Tetragonal BeMgSn2Sb4 from first principles

This crystal was modelled from BeZnGe2As4 (I-42m) by replacing Zn by Mg, then replacing Ge by Sn, then replacing As by Sb.

Method
r2SCAN: meta-GGA DFT (our DFT code), gave the structure
HSE06: hybrid DFT (our DFT code), relaxed for itself
PBEsol: plane-wave DFT (VASP), relaxed for itself
PET-OMat-S+D3(BJ): machine-learned potential, relaxed for itself

Computing times, on virtual CPUs of a shared AMD EPYC server
Method | k-points | One run
r2SCAN (our DFT code) | 6×6×6 | 89 s on 1 CPU
r2SCAN (VASP) | 6×6×6 | not given
PBEsol (VASP) | 6×6×6 | not given
SCAN (VASP) | 6×6×6 | not given
TASK (VASP) | 6×6×6 | not given
PBE0 (VASP) | 3×3×3 | not given
HSE06 (our DFT code) | 3×3×3 | 77 s on 1 CPU
PET-OMat-S+D3(BJ) | n/a | under 1 s on 1 CPU
One run is the wall time to compute the 8-atom cell from scratch, at fixed geometry with those k-points, plus any analysis of its bands, orbitals and charges, which differs between methods. Semilocal runs correct the energies, forces and stresses of PBE0 (VASP) and HSE06 (our DFT code) for a coarse k-mesh, and a single run's time leaves them out.

Spin-orbit coupling is left out of the properties listed below, though the crystal holds Sb. The HSE06 k-mesh is coarse, which can put its gap about 0.1 eV off.

Properties
Property | r2SCAN | HSE06 | PBEsol | PET-OMat-S+D3(BJ)
Band gap (eV) | 0.00 | 0.28 | 0.00 | n/a
Formation energy (eV/atom) | −0.112 | −0.117 | −0.019 | 0.011
Volume per atom (Å³) | 31.24 | 31.00 | 30.79 | 30.65
Bulk modulus (GPa) | n/a | n/a | 46 | 45
Shear modulus (GPa) | n/a | n/a | 21 | 21
Debye temperature from elasticity (K) | n/a | n/a | 216 | 216
Highest TO phonon at Γ (cm⁻¹) | 455 | n/a | 475 | 492

It has no band gap in r2SCAN.

Stability
At 0 K, r2SCAN finds no imaginary vibration at the zone centre.

Structure
{"space_group": "I-42m (No. 121)", "abc_angstrom": [6.375, 6.375, 12.301], "angles": [90, 90, 90], "sites": [["Be", "2a", 0, 0, 0], ["Mg", "2b", 0, 0, 0.5], ["Sn", "4d", 0, 0.5, 0.25], ["Sb", "8i", 0.2717, 0.2717, 0.3903]]}

Mg has 4 Sb at 2.80 Å; Be has 4 Sb at 2.46 Å; Sn has 4 Sb at 2.85 Å.